Relaxed structures: BiVSe4

Hydrostatic pressure was applied to BiVSe4. The atoms and the lattice relaxed at each pressure.

BiVSe4 (Cm), spin-polarized, unstable to distortion according to a learned potential, relaxed in LDA (CP2K):
{"group": "Cm", "cell": {"a": 11.739, "b": 3.524, "c": 6.705, "beta": 100.51}, "sites": [["Bi", "2a", 0.0075, 0, 0.6541], ["Se", "2a", 0.1295, 0, 0.3228], ["Se", "2a", 0.1455, 0.5, 0.9426], ["Se", "2a", 0.3556, 0, 0.8407], ["Se", "2a", 0.364, 0.5, 0.253], ["V", "2a", 0.4908, 0, 0.1512]]}

BiVSe4 (Cm), at 0.5 GPa, spin-polarized, relaxed in PBE+D3(BJ) (GPAW):
{"group": "Cm", "cell": {"a": 11.741, "b": 3.539, "c": 6.731, "beta": 101.82}, "sites": [["Bi", "2a", 0.005, 0, 0.6561], ["Se", "2a", 0.1331, 0, 0.3335], ["Se", "2a", 0.146, 0.5, 0.9426], ["Se", "2a", 0.3528, 0, 0.8315], ["Se", "2a", 0.3635, 0.5, 0.2489], ["V", "2a", 0.4927, 0, 0.1517]]}

BiVSe4 (Cm), at 0.5 GPa, spin-polarized, relaxed in LDA (CP2K):
{"group": "Cm", "cell": {"a": 11.672, "b": 3.513, "c": 6.694, "beta": 100.8}, "sites": [["Bi", "2a", 0.0064, 0, 0.6531], ["Se", "2a", 0.1309, 0, 0.3254], ["Se", "2a", 0.146, 0.5, 0.943], ["Se", "2a", 0.3544, 0, 0.8396], ["Se", "2a", 0.3636, 0.5, 0.2516], ["V", "2a", 0.4917, 0, 0.1516]]}

BiVSe4 (Cm), at 1 GPa, spin-polarized, relaxed in PBE+D3(BJ) (GPAW):
{"group": "Cm", "cell": {"a": 11.688, "b": 3.528, "c": 6.718, "beta": 101.97}, "sites": [["Bi", "2a", 0.0042, 0, 0.6553], ["Se", "2a", 0.1342, 0, 0.3351], ["Se", "2a", 0.1463, 0.5, 0.9427], ["Se", "2a", 0.3518, 0, 0.8309], ["Se", "2a", 0.3631, 0.5, 0.2483], ["V", "2a", 0.4933, 0, 0.152]]}

BiVSe4 (Cm), at 1 GPa, spin-polarized, relaxed in LDA (CP2K):
{"group": "Cm", "cell": {"a": 11.615, "b": 3.503, "c": 6.684, "beta": 101.02}, "sites": [["Bi", "2a", 0.0054, 0, 0.6523], ["Se", "2a", 0.1322, 0, 0.3274], ["Se", "2a", 0.1463, 0.5, 0.9432], ["Se", "2a", 0.3534, 0, 0.8388], ["Se", "2a", 0.3633, 0.5, 0.2506], ["V", "2a", 0.4924, 0, 0.152]]}

BiVSe4 (Cm), at 2 GPa, spin-polarized, relaxed in PBE+D3(BJ) (GPAW):
{"group": "Cm", "cell": {"a": 11.597, "b": 3.506, "c": 6.693, "beta": 102.25}, "sites": [["Bi", "2a", 0.003, 0, 0.6539], ["Se", "2a", 0.1362, 0, 0.338], ["Se", "2a", 0.1469, 0.5, 0.9432], ["Se", "2a", 0.3503, 0, 0.8296], ["Se", "2a", 0.3624, 0.5, 0.2471], ["V", "2a", 0.4942, 0, 0.1526]]}

BiVSe4 (Cm), at 2 GPa, spin-polarized, relaxed in LDA (CP2K):
{"group": "Cm", "cell": {"a": 11.523, "b": 3.484, "c": 6.662, "beta": 101.36}, "sites": [["Bi", "2a", 0.0041, 0, 0.651], ["Se", "2a", 0.1342, 0, 0.3307], ["Se", "2a", 0.1469, 0.5, 0.9435], ["Se", "2a", 0.3517, 0, 0.8373], ["Se", "2a", 0.3627, 0.5, 0.2492], ["V", "2a", 0.4934, 0, 0.1527]]}
